Crystal record: Sc2MoZn (P4/mmm)

This crystal was built from Sc2NbZn (P4/mmm) by replacing Nb by Mo.

r2SCAN: meta-GGA DFT (our DFT code), gave the structure
HSE06: hybrid DFT (our DFT code), at the r2SCAN geometry
PBEsol: plane-wave DFT (our DFT code), relaxed for itself
MACE-MPA-0: machine-learned potential, relaxed for itself

Computing times, on virtual CPUs of a shared AMD EPYC server
Method | k-points | One run
r2SCAN (our DFT code) | 13×13×5 | 32 s on 1 CPU
r2SCAN (VASP) | 13×13×5 | not given
PBEsol (our DFT code) | 13×13×5 | 26 s on 1 CPU
MS1 (VASP) | 13×13×5 | not given
r2SCAN+rVV10 (our DFT code) | 13×13×5 | 19 s on 1 CPU
HSE06 (our DFT code) | 11×11×4 | 35 s on 4 CPUs
HISS (our DFT code) | 11×11×4 | 41 s on 4 CPUs
MACE-MPA-0 | n/a | under 1 s on 1 CPU
One run is the wall time to compute the 4-atom cell from scratch, at fixed geometry with those k-points, plus any analysis of its bands, orbitals and charges, which differs between methods.

The cell's proportions changed by 33% as it relaxed. A machine-learned potential finds that this structure, once disturbed, distorts and gains at least 47 meV per atom. The Fermi velocity is from interpolated bands, which at times puts it 10 to 20% too low. HSE06 tends to make a metal's bands too wide and its moments too large, so a GGA is often nearer to measurement. The density of states is a broadened average over interpolated bands, and can be 20% or more from the value at the Fermi level itself.

Property | r2SCAN | HSE06 | PBEsol | MACE-MPA-0
Formation energy (eV/atom) | −0.044 | n/a | −0.051 | −0.067
Volume per atom (Å³) | 18.45 | n/a | 17.84 | 18.74
Bulk modulus (GPa) | n/a | n/a | 94 | 73
Density of states at E_F (states/eV per atom) | 1.18 | 1.01 | 1.16 | n/a
Highest phonon at Γ (cm⁻¹) | n/a | n/a | 249 | 210
Mean Fermi velocity (10⁵ m/s) | 3.5 | 4.0 | 3.6 | n/a

It has no band gap in r2SCAN, and the states at the Fermi level are mainly Mo d and Sc d. It has none in HSE06 or HISS either.

At 0 K, PBEsol finds no imaginary vibration at the zone centre, though MACE-MPA-0 finds it unstable, with imaginary vibration in a supercell of 16 atoms (down to 106i cm⁻¹).

data_Sc2MoZn
_symmetry_space_group_name_H-M 'P4/mmm'
_symmetry_Int_Tables_number 123
_cell_length_a 3.338
_cell_length_b 3.338
_cell_length_c 6.621
_cell_angle_alpha 90
_cell_angle_beta 90
_cell_angle_gamma 90
loop_
_atom_site_label
_atom_site_fract_x
_atom_site_fract_y
_atom_site_fract_z
Sc1 0 0 0.2392
Zn1 0.5 0.5 0.5
Mo1 0.5 0.5 0